Magnetic moments of Rb2V4O7 (P-31m)

The starting structure is that of Rb2In4O7 (P-31m), with In replaced by V.

Method
VASP relaxed the atoms and the lattice in PBE+U, with PBE PAW potentials (O, V_pv, Rb_sv), a 520 eV cutoff, Gaussian smearing of 0.05 eV, U = 3.25 eV on V d and 5×5×3 k-points along the computed cell's own vectors. r2SCAN was run once at that geometry, with no U, from the same starting spins. The spins are collinear and spin–orbit coupling is left out, so no moment has an orbital part. An atom's moment is the part within a sphere round it, so the atoms' moments needn't add up to the cell's. In a test, such moments on V to Ni lay typically 0.2 to 0.4 μB from measured ordered moments. In a test, a search of spin orders like the one below ended with antiparallel spins for three in four known antiferromagnets, and with parallel ones for seven in eight ferromagnets.

Computing times, on virtual CPUs of a shared server
Method | k-points | Work | Runs | Total CPU time
PBE+U (VASP) | 5×5×3 | 1 cell of 13 atoms, relaxed | 5 | 97 min
r2SCAN (VASP) | 5×5×3 | 1 cell of 13 atoms, fixed geometry | 1 | 11 min
A total includes any relaxation, mostly from another method's geometry, and further runs for band edges, spin states, other properties or references, whose cells and meshes can differ.

The PBE+U formation energy is against the pure elements, each relaxed by the same method but with no U on V. It includes the fitted corrections of Wang et al. (2021) that the Materials Project uses: −0.687 eV for each O and −1.700 eV for each V. In a test on known compounds, such values lay typically 0.05 eV per atom from measured enthalpies, and over 0.18 in one case of ten. It doesn't show whether the crystal is stable against other compounds.

Results
Net spin moment of the 13-atom cell: PBE+U gives 8.00 μB, r2SCAN gives 8.01 μB
Formation energy: PBE+U gives −2.287 eV/atom
Volume: PBE+U gives 13.77 Å³ per atom

In PBE+U the state given has parallel spins, and a gap at the computed k-points. Its spins started with sizes of 3 μB on V. The crystal was first relaxed from a start with parallel spins, and two other patterns of signs were then tried at that geometry. The first state is the one given. The nearest other had antiparallel spins that cancel, and lay 2 meV per atom of V above it. So small a difference leaves the true order open. The relaxation kept the symmetry of the atoms and their starting spins. Any distortions of under 0.02 Å were then averaged out.

Structure
The crystal is trigonal (P-31m). Its 13-atom cell in POSCAR format:
Rb2V4O7
1.0
5.3694 0 0
-2.6847 4.65 0
0 0 7.1686
O V Rb
7 4 2
Direct
0.3504 0 0.6589
0.6496 0.6496 0.6589
0.3504 0.3504 0.3411
0 0.6496 0.3411
0 0.3504 0.6589
0 0 0
0.6496 0 0.3411
0 0 0.7289
0.6667 0.3333 0.5
0 0 0.2711
0.3333 0.6667 0.5
0.3333 0.6667 0
0.6667 0.3333 0

Spin moments in μB, in the same order of atoms:
PBE+U: −0.03 −0.03 −0.03 −0.03 −0.03 0.00 −0.03 1.92 1.94 1.92 1.94 0.00 0.00
r2SCAN: −0.03 −0.03 −0.03 −0.03 −0.03 0.01 −0.03 1.85 1.95 1.85 1.95 0.00 0.00